Crystal record: MgMn2B2 (I4/mmm)

MgMn2B2 was derived from MgCo2B2 (I4/mmm) by replacing Co by Mn.

The geometry is from PBEsol (our DFT code, 420 eV cutoff) under symmetry constraints. Values from the hybrid HSE06 (our DFT code), the machine-learned potential MACE-MPA-0 and r2SCAN (our DFT code) follow a separate relaxation.

Computing times, on virtual CPUs of a shared AMD EPYC server
Method | k-points | One run
PBEsol (our DFT code) | 12×12×12 | 68 s on 1 CPU
TM (VASP) | 12×12×12 | not given
r2SCAN (our DFT code) | 12×12×12 | 64 s on 1 CPU
HSE06 (our DFT code) | 10×10×10 | 62 s on 8 CPUs
RPA@PBEsol (VASP) | n/a | not given
MACE-MPA-0 | n/a | under 1 s on 1 CPU
PBEsol+DMFT (w2dynamics) | 18×18×18 | not given
One run is the wall time to compute the 5-atom cell from scratch, at fixed geometry with those k-points, plus any analysis of its bands, orbitals and charges, which differs between methods. The RPA's time for a cell covers about twenty starts of its program, on the primitive cell and several k-meshes, which count as one run. DMFT's k-points and times are for primitive cells, which can have fewer atoms, and one run covers its bands and all the iterations of its loop.

The formation energy's elemental references include antiferromagnetic fcc Mn. HSE06 tends to make a metal's bands too wide and its moments too large, so a GGA is often nearer to measurement. The density of states is a broadened average over interpolated bands, and can be 20% or more from the value at the Fermi level itself. The spins were started parallel, and another order may lie lower.

The crystal is tetragonal (I4/mmm). Its primitive cell in extended XYZ format, in Å:
5
Lattice="0 -3.2999 0 -3.2999 0 0 1.6499 -1.6499 -4.5111" pbc="T T T"
B -1.65 -1.65 -0.898
B 0 -3.3 -3.613
Mg 0 0 0
Mn -1.65 -3.3 -2.256
Mn 0 -1.65 -2.256

At 0 K, PBEsol finds no imaginary vibration at the zone centre. The RPA's numerical error is about 5 meV per atom in a crystal with a clear gap and 15 in one without (40 in a magnetic metal), or at times three times that, so it doesn't resolve smaller differences. Its formation energies count from magnetic elements whose own energies can be 0.1 to 0.2 eV per atom off. In RPA@PBEsol (VASP), at the PBEsol geometry and so with some strain energy, this crystal's formation energy from the elements is −0.105 eV/atom.

Property | Method and value
Formation energy (eV/atom) | PBEsol gives −0.150, MACE-MPA-0 gives −0.108
Spin moment per atom (μB) | PBEsol gives 0.18, HSE06 gives 1.48, r2SCAN gives 0.84
Volume per atom (Å³) | PBEsol gives 9.82, MACE-MPA-0 gives 10.47
Bulk modulus (GPa) | PBEsol gives 211, MACE-MPA-0 gives 139
Density of states at E_F (states/eV per atom) | PBEsol gives 0.65, HSE06 gives 0.41, r2SCAN gives 0.28
Shear modulus (GPa) | PBEsol gives 90, MACE-MPA-0 gives 67
Highest phonon at Γ (cm⁻¹) | PBEsol gives 693, MACE-MPA-0 gives 495

It has no band gap in PBEsol, and the states at the Fermi level are mainly Mn d. It has none in HSE06 either. Dynamical mean-field theory (PBEsol+DMFT in w2dynamics; U = 6 eV and J = 0.76 eV on Mn d) describes the paramagnet at 600 K. Such results depend on U and J. The paramagnet is a metal whose quasiparticles are damped, so its mass enhancement is rough. It has a mass enhancement of 1.9 and no large unscreened d moment.